Relaxed structures: WReS4

In WReS4, every Re atom was replaced by Mo or Ta. Each began in the structure of WReS4, and the atoms and the lattice relaxed within its symmetry.

WMoS4 (Pm), relaxed in PBE+D3(BJ) (VASP):
{"group": "Pm", "cell": {"a": 5.685, "b": 3.186, "c": 11.745, "beta": 96.25}, "sites": [["Mo", "1b", 0.4524, 0.5, 0.9994], ["Mo", "1b", 0.947, 0.5, 0.4864], ["S", "1a", 0.1953, 0, 0.6052], ["S", "1a", 0.3646, 0, 0.1396], ["S", "1a", 0.6465, 0, 0.8797], ["S", "1a", 0.7993, 0, 0.3454], ["S", "1b", 0.1365, 0.5, 0.8451], ["S", "1b", 0.3045, 0.5, 0.3794], ["S", "1b", 0.6969, 0.5, 0.6398], ["S", "1b", 0.8582, 0.5, 0.1055], ["W", "1a", 0.0491, 0, 0.9858], ["W", "1a", 0.5497, 0, 0.4982]]}

WTaS4 (P2/m), unstable to distortion according to a learned potential, relaxed in PBE+D3(BJ) (VASP):
{"group": "P2/m", "cell": {"a": 5.617, "b": 3.252, "c": 11.912, "beta": 98.89}, "sites": [["S", "2m", 0.1252, 0, 0.3663], ["S", "2m", 0.2869, 0, 0.8661], ["S", "2n", 0.205, 0.5, 0.132], ["S", "2n", 0.382, 0.5, 0.632], ["Ta", "1e", 0.5, 0.5, 0], ["Ta", "1f", 0, 0.5, 0.5], ["W", "1a", 0, 0, 0], ["W", "1g", 0.5, 0, 0.5]]}

WTaS4 (Pm), held on the lattice of WReS4, relaxed in PBE+D3(BJ) (VASP):
{"group": "Pm", "cell": {"a": 5.643, "b": 3.173, "c": 12.0, "beta": 96.51}, "sites": [["S", "1a", 0.2071, 0, 0.6261], ["S", "1a", 0.3585, 0, 0.1257], ["S", "1a", 0.6403, 0, 0.859], ["S", "1a", 0.794, 0, 0.3589], ["S", "1b", 0.1326, 0.5, 0.8607], ["S", "1b", 0.3026, 0.5, 0.3608], ["S", "1b", 0.6985, 0.5, 0.6241], ["S", "1b", 0.8664, 0.5, 0.1242], ["Ta", "1b", 0.0006, 0.5, 0.4925], ["Ta", "1b", 0.4997, 0.5, 0.9924], ["W", "1a", 0.5006, 0, 0.4925], ["W", "1a", 0.9992, 0, 0.9924]]}
